Li3SbNi2O6 (C2/m)

The starting structure is Materials Project mp-1102490.

Method
VASP relaxed the atoms and the lattice in PBE+U, with PBE PAW potentials (Li_sv, O, Ni_pv, Sb), a 520 eV cutoff, Gaussian smearing of 0.05 eV, U = 6.2 eV on Ni d and 5×5×5 k-points along the computed cell's own vectors. r2SCAN was run once at that geometry, with no U, from the same starting spins. The spins are collinear and spin–orbit coupling is left out, so no moment has an orbital part. An atom's moment is the part within a sphere round it, so the atoms' moments needn't add up to the cell's. In a test, such moments on V to Ni lay typically 0.2 to 0.4 μB from measured ordered moments. In a test, a search of spin orders like the one below ended with antiparallel spins for three in four known antiferromagnets, and with parallel ones for seven in eight ferromagnets.

Computing times, on virtual CPUs of a shared Intel Xeon server
Method | k-points | Work | Runs | Total CPU time
PBE+U (VASP) | 5×5×5 | 1 cell of 12 atoms, relaxed | 10 | 2.1 h
r2SCAN (VASP) | 5×5×5 | 1 cell of 12 atoms, fixed geometry | 1 | 14 min
A total includes any relaxation, mostly from another method's geometry, and further runs for band edges, spin states, other properties or references, whose cells and meshes can differ.

The PBE+U formation energy is against the pure elements, each relaxed by the same method but with no U on Ni. It includes the fitted corrections of Wang et al. (2021) that the Materials Project uses: −0.687 eV for each O and −2.541 eV for each Ni. In a test on known compounds, such values lay typically 0.05 eV per atom from measured enthalpies, and over 0.18 in one case of ten. It doesn't show whether the crystal is stable against other compounds.

Structure
The crystal is monoclinic, C2/m (No. 12), with a = 5.225 Å, b = 9.042 Å, c = 5.194 Å, β = 109.7°. These and the sites are of the conventional cell, and the computed one has 12 atoms.

Element | Site | Position | Spin moment in PBE+U (μB) | Spin moment in r2SCAN (μB)
Li | 4h | 0, 0.1732, 1/2 | 0.00 | 0.00
Li | 2d | 0, 1/2, 1/2 | 0.00 | 0.00
O | 4i | 0.7571, 0, 0.2292 | 0.07 | 0.10
O | 8j | 0.2375, 0.1600, 0.2339 | 0.06 | 0.10
Ni | 4g | 0, 0.3335, 0 | 1.77 | 1.66
Sb | 2a | 0, 0, 0 | 0.00 | −0.01

Results
Property | Method and value
Net spin moment of the 12-atom cell | PBE+U gives 4.00 μB, r2SCAN gives 4.00 μB
Formation energy | PBE+U gives −1.928 eV/atom
Volume | PBE+U gives 9.63 Å³ per atom

In PBE+U the state given has parallel spins, and a gap at the computed k-points. Its spins started with sizes of 1 μB on Ni. The crystal was first relaxed from a start with parallel spins, and two other patterns of signs were then tried at that geometry. The first state is the one given. The nearest other had antiparallel spins that cancel, and lay within 1 meV per atom of Ni of it, above or below. So small a difference leaves the true order open. The relaxation kept the symmetry of the atoms and their starting spins. Any distortions of under 0.02 Å were then averaged out.

Experiment
The measured ordered moment of Ni is 1.62 μB (Kurbakov et al., 2017; it includes the orbital moment), while PBE+U gives 1.77 μB.